Relaxed structures: TaNbMo2Al12

In TaNbMo2Al12, one Mo atom in 4 was replaced by V or W. All runs used one cell of 32 atoms, in which the atoms and the lattice relaxed.

V substituting for Mo in TaNbMo2Al12 (Pmmm), 1 in 4, relaxed in r2SCAN (VASP):
{"group": "Cmm2", "cell": {"a": 7.577, "b": 16.793, "c": 7.654}, "sites": [["Al", "4d", 0.2429, 0.5, 0.9982], ["Al", "4d", 0.2436, 0, 0.5022], ["Al", "4e", 0, 0.1221, 0.9986], ["Al", "4e", 0, 0.1234, 0.5012], ["Al", "4e", 0, 0.2492, 0.2492], ["Al", "4e", 0, 0.2502, 0.7507], ["Al", "4e", 0, 0.3755, 0.5002], ["Al", "4e", 0, 0.378, 0.9998], ["Al", "8f", 0.2494, 0.1223, 0.749], ["Al", "8f", 0.2494, 0.3766, 0.2509], ["Mo", "2a", 0, 0, 0.2479], ["Mo", "2b", 0, 0.5, 0.266], ["Mo", "2b", 0, 0.5, 0.7337], ["Nb", "4c", 0.25, 0.25, 0.0002], ["Ta", "4c", 0.25, 0.25, 0.4997], ["V", "2a", 0, 0, 0.7529]]}

V substituting for Mo in TaNbMo2Al12 (Pmmm), 1 in 4, relaxed in PBEsol (VASP):
{"group": "Cmm2", "cell": {"a": 7.569, "b": 16.798, "c": 7.646}, "sites": [["Al", "4d", 0.2419, 0, 0.502], ["Al", "4d", 0.2423, 0.5, 0.9983], ["Al", "4e", 0, 0.1222, 0.9985], ["Al", "4e", 0, 0.1231, 0.5011], ["Al", "4e", 0, 0.2491, 0.2491], ["Al", "4e", 0, 0.2504, 0.7508], ["Al", "4e", 0, 0.3757, 0.5002], ["Al", "4e", 0, 0.3779, 0.9999], ["Al", "8f", 0.2492, 0.1223, 0.7492], ["Al", "8f", 0.2495, 0.3769, 0.2507], ["Mo", "2a", 0, 0, 0.2437], ["Mo", "2b", 0, 0.5, 0.2669], ["Mo", "2b", 0, 0.5, 0.7336], ["Nb", "4c", 0.25, 0.25, 0.0003], ["Ta", "4c", 0.25, 0.25, 0.4996], ["V", "2a", 0, 0, 0.7567]]}

W substituting for Mo in TaNbMo2Al12 (Pmmm), 1 in 4, relaxed in r2SCAN (VASP):
{"group": "Cmm2", "cell": {"a": 7.511, "b": 16.79, "c": 7.747}, "sites": [["Al", "4d", 0.2319, 0.5, 0.0004], ["Al", "4d", 0.2323, 0, 0.4999], ["Al", "4e", 0, 0.1226, 0.5003], ["Al", "4e", 0, 0.1236, 0.9995], ["Al", "4e", 0, 0.2501, 0.7505], ["Al", "4e", 0, 0.2501, 0.2496], ["Al", "4e", 0, 0.3761, 0.5001], ["Al", "4e", 0, 0.3773, 0.0001], ["Al", "8f", 0.2498, 0.1224, 0.2504], ["Al", "8f", 0.2499, 0.3776, 0.7497], ["Mo", "2a", 0, 0, 0.2287], ["Mo", "2b", 0, 0.5, 0.2708], ["Mo", "2b", 0, 0.5, 0.7294], ["Nb", "4c", 0.25, 0.25, 0.0001], ["Ta", "4c", 0.25, 0.25, 0.5], ["W", "2a", 0, 0, 0.7693]]}
